Crystal record: Bi2InSb3Te9 (Cm)

The starting structure is that of Bi2Te3 (R-3m), with 1/2 of the Bi replaced by Sb and 1/6 of the Bi replaced by In in one ordered arrangement.

Method
VASP relaxed the cell in PBE+D3(BJ), with PBE PAW potentials (In_d, Sb, Te, Bi_d), a 450 eV cutoff, Gaussian smearing of 0.02 eV.

Computing times, on virtual CPUs of a shared server
Method | k-points | One run
PBE+D3(BJ) (VASP) | 6×6×6 | 6 min on 8 CPUs
One run is the wall time to compute the 15-atom cell from scratch, at fixed geometry with those k-points, plus any analysis of its bands, orbitals and charges, which differs between methods.

Structure
The crystal is monoclinic (Cm). Its primitive cell in extended XYZ format, in Å:
15
Lattice="0 -4.3084 0 -10.0399 2.1542 -0.0943 -1.3552 2.1542 -11.0842" pbc="T T T"
In -2.294 0 -2.247
Sb -8.24 0 -1.547
Sb -2.761 -2.154 -5.922
Sb -3.143 0 -9.644
Te -6.66 -2.154 -2.918
Te -0.033 0 -0.052
Te -3.687 -2.154 -0.812
Te -7.072 0 -6.687
Te -0.546 -2.154 -3.612
Te -4.247 0 -4.476
Te -7.554 2.154 -10.455
Te -0.959 0 -7.356
Te -4.703 2.154 -8.221
Bi -8.674 2.154 -5.232
Bi -9.151 0 -8.974

In has 6 Te at 2.94 to 3.15 Å; Bi has 6 Te at 3.05 to 3.26 Å; Sb has 6 Te at 2.95 to 3.20 Å.

Properties
Property | PBE+D3(BJ)
Formation energy (eV/atom) | −0.179
Volume per atom (Å³) | 31.93

It has no band gap in PBE+D3(BJ).